Relaxed structures: Zn5S3Se2

Films of Zn5S3Se2 with (11-20) faces were cut to different thicknesses. Each has the bulk's composition, and bare surfaces. Indices refer to the conventional cell of the ordered crystal (R3m). The in-plane lattice was held at the bulk's, and all atoms relaxed.

Zn5S3Se2 (R3m), relaxed in PBE (Quantum ESPRESSO):
{"group": "R3m", "cell": {"a": 3.925, "c": 48.201}, "sites": [["S", "3a", 0, 0, 0.5168], ["S", "3a", 0, 0, 0.7856], ["S", "3a", 0, 0, 0.9145], ["Se", "3a", 0, 0, 0.0514], ["Se", "3a", 0, 0, 0.3148], ["Zn", "3a", 0, 0, 0.0002], ["Zn", "3a", 0, 0, 0.2633], ["Zn", "3a", 0, 0, 0.4678], ["Zn", "3a", 0, 0, 0.7368], ["Zn", "3a", 0, 0, 0.8656]]}

The (11-20) surface of Zn5S3Se2 (R3m), 3.9 Å film, relaxed in PBE (Quantum ESPRESSO):
20
Lattice="16.226 0.0002 0 -0.9495 6.7315 0 0 0 14.9655" pbc="T T F"
Se 1.853 3.57 6.197
Se 14.513 5.372 6.244
S 5.315 1.877 6.438
S 11.635 2.741 6.428
S 8.755 0.237 6.477
Zn -0.384 3.547 7.1
Zn 6.606 0.178 7.232
Zn 3.159 1.811 7.204
Zn 9.527 2.27 7.153
Zn 12.376 4.764 7.175
Zn 6.131 3.544 7.733
Zn 12.851 1.398 7.791
Zn 2.685 5.177 7.762
Zn 9.053 5.636 7.812
Zn 0.091 0.181 7.865
S 8.28 3.603 8.489
S 4.84 5.242 8.527
S 11.16 6.106 8.538
Se 14.987 2.006 8.721
Se 2.327 0.204 8.769

The (11-20) surface of Zn5S3Se2 (R3m), 5.9 Å film, relaxed in PBE (Quantum ESPRESSO):
30
Lattice="16.226 0.0002 0 -0.9495 6.7315 0 0 0 16.931" pbc="T T F"
Se 1.988 3.837 6.253
Se 14.498 5.57 6.279
S 5.441 1.984 6.436
S 11.7 2.642 6.429
S 8.851 0.027 6.468
Zn -0.337 3.678 6.807
Zn 6.631 0.123 6.945
Zn 3.206 1.868 6.862
Zn 9.541 2.152 6.917
Zn 12.326 4.769 6.922
Se 2.301 0.281 8.465
Zn 12.522 1.759 8.465
Se 15.009 2.112 8.465
Zn 6.007 3.07 8.465
S 8.366 3.454 8.465
Zn 2.575 4.846 8.465
S 4.93 5.238 8.465
Zn 8.761 5.818 8.465
S 11.157 6.099 8.465
Zn 15.075 6.584 8.465
Zn 6.631 0.123 9.986
Zn 9.541 2.152 10.014
Zn 12.326 4.769 10.009
Zn 3.206 1.868 10.069
Zn -0.337 3.678 10.124
S 8.851 0.027 10.463
S 5.441 1.984 10.495
S 11.7 2.642 10.502
Se 1.988 3.837 10.678
Se 14.498 5.57 10.652

The (11-20) surface of Zn5S3Se2 (R3m), 7.9 Å film, relaxed in PBE (Quantum ESPRESSO):
40
Lattice="16.226 0.0002 0 -0.9495 6.7315 0 0 0 18.8965" pbc="T T F"
Se 1.985 3.79 6.163
Se 14.506 5.527 6.22
S 5.458 1.971 6.43
S 11.684 2.691 6.429
S 8.851 0.085 6.488
Zn -0.316 3.674 6.847
Zn 3.235 1.89 6.926
Zn 9.556 2.186 7.024
Zn 12.364 4.78 7.024
Zn 6.655 0.149 7.071
Zn 2.603 4.885 8.277
Zn 15.177 6.641 8.288
Zn 12.556 1.732 8.361
Zn 6.028 3.128 8.367
Zn 8.818 5.816 8.373
Se 2.36 0.303 8.512
Se 15.022 2.106 8.475
S 8.375 3.481 8.523
S 4.937 5.253 8.525
S 11.182 6.107 8.519
S 8.85 0.115 10.374
S 5.412 1.888 10.372
S 11.656 2.742 10.378
Se 1.885 3.669 10.384
Se 14.547 5.471 10.422
Zn 9.292 2.45 10.524
Zn 12.081 5.097 10.536
Zn 5.554 6.494 10.53
Zn 3.078 1.519 10.62
Zn 15.652 3.275 10.609
Zn 6.18 3.515 11.825
Zn 12.839 1.414 11.872
Zn 9.081 5.551 11.873
Zn 0.159 0.309 12.05
Zn 2.76 5.255 11.97
S 8.376 3.451 12.409
S 4.983 5.336 12.466
S 11.209 6.057 12.467
Se 2.46 0.424 12.733
Se 14.981 2.162 12.676
